Relaxed structures: Ta3NbO10

In Ta3NbO10, every Nb atom was replaced by V or Sb. Each began in the structure of Ta3NbO10, and the atoms and the lattice relaxed within its symmetry.

Ta3VO10 (Pm), relaxed in LDA:
{"group": "Pm", "cell": {"a": 3.845, "b": 3.753, "c": 12.615, "beta": 90.3}, "sites": [["O", "1a", 0.0098, 0, 0.6762], ["O", "1a", 0.4794, 0, 0.8475], ["O", "1a", 0.4942, 0, 0.1507], ["O", "1a", 0.9905, 0, 0.9953], ["O", "1a", 0.9973, 0, 0.3188], ["O", "1b", 0.0027, 0.5, 0.5118], ["O", "1b", 0.4986, 0.5, 0.3622], ["O", "1b", 0.5005, 0.5, 0.6511], ["O", "1b", 0.9918, 0.5, 0.8038], ["O", "1b", 0.9955, 0.5, 0.1889], ["Ta", "1a", 0.9597, 0, 0.8433], ["Ta", "1a", 0.9938, 0, 0.1432], ["Ta", "1b", 0.9995, 0.5, 0.3603], ["V", "1b", 0.0867, 0.5, 0.6469]]}

Ta3VO10 (Pm), held on the lattice of Ta3NbO10, relaxed in LDA:
{"group": "Pm", "cell": {"a": 3.851, "b": 3.807, "c": 12.898, "beta": 90.1}, "sites": [["O", "1a", 0.0047, 0, 0.6789], ["O", "1a", 0.4861, 0, 0.8497], ["O", "1a", 0.4949, 0, 0.1513], ["O", "1a", 0.9918, 0, 0.9962], ["O", "1a", 0.9983, 0, 0.3189], ["O", "1b", 0.0024, 0.5, 0.5109], ["O", "1b", 0.4899, 0.5, 0.6498], ["O", "1b", 0.4996, 0.5, 0.3633], ["O", "1b", 0.9915, 0.5, 0.8038], ["O", "1b", 0.9963, 0.5, 0.1893], ["Ta", "1a", 0.9729, 0, 0.8431], ["Ta", "1a", 0.9937, 0, 0.1417], ["Ta", "1b", 0.002, 0.5, 0.3586], ["V", "1b", 0.076, 0.5, 0.6445]]}
